Pd3In2CuSn2 (Pmm2)

This crystal was derived from Pd3Ag2CuSn2 (Pmm2; itself made from Ag3Sn by substitution) by replacing Ag by In.

The geometry is from PBEsol (420 eV cutoff) under symmetry constraints. Values from the machine-learned potential MACE-MPA-0 follow a separate relaxation.

Computing times, on virtual CPUs of a shared Intel Xeon (Granite Rapids) server
Method | k-points | One run
PBEsol | 9×7×8 | 2.9 min on 2 CPUs
MACE-MPA-0 | n/a | under 1 s on 1 CPU
One run is the wall time to compute the 8-atom cell from scratch, at fixed geometry with those k-points, plus any analysis of its bands, orbitals and charges, which differs between methods.

A machine-learned potential finds that this structure, once disturbed, distorts and gains at least 51 meV per atom. The density of states is a broadened average over interpolated bands, and can be 20% or more from the value at the Fermi level itself.

Orthorhombic, Pmm2 (No. 25), with a = 4.371 Å, b = 6.343 Å, c = 5.288 Å
Cu 1c (1/2, 0, 0.698)
Pd 1b (0, 1/2, 0.293), 2h (1/2, 0.220, 0.173)
In 2g (0, 0.255, 0.861)
Sn 1a (0, 0, 0.367), 1d (1/2, 1/2, 0.574)

Formation energy (eV/atom): PBEsol gives −0.231, MACE-MPA-0 gives −0.227
Volume per atom (Å³): PBEsol gives 18.33, MACE-MPA-0 gives 19.87
Bulk modulus (GPa): MACE-MPA-0 gives 54
Density of states at E_F (states/eV per atom): PBEsol gives 0.36

It has no band gap in PBEsol. r2SCAN in a DFT program has no result, as it relaxes the crystal to another structure.

At 0 K, MACE-MPA-0 finds a vibration that is very soft or unstable.